Relaxed structures: HfSTe

Biaxial strain was applied to a sheet of HfSTe in its plane. Positive strain is tensile. Only the atoms relaxed in the strained cells.

A sheet of HfSTe, -1.2% biaxial strain in its plane, relaxed in PBEsol (VASP):
3
Lattice="3.6867 0 0 -1.8434 3.1928 0 0 0 16.2348" pbc="T T F"
S 0 0 6.494
Hf 0 2.129 7.818
Te 1.843 1.064 9.746

A sheet of HfSTe, +1.2% biaxial strain in its plane, relaxed in PBEsol (VASP):
3
Lattice="3.7763 0 0 -1.8881 3.2703 0 0 0 16.2348" pbc="T T F"
S 0 0 6.544
Hf 0 2.18 7.815
Te 1.888 1.09 9.7

A sheet of HfSTe, +2.4% biaxial strain in its plane, relaxed in PBEsol (VASP):
3
Lattice="3.821 0 0 -1.9105 3.3091 0 0 0 16.2348" pbc="T T F"
S 0 0 6.566
Hf 0 2.206 7.814
Te 1.911 1.103 9.679
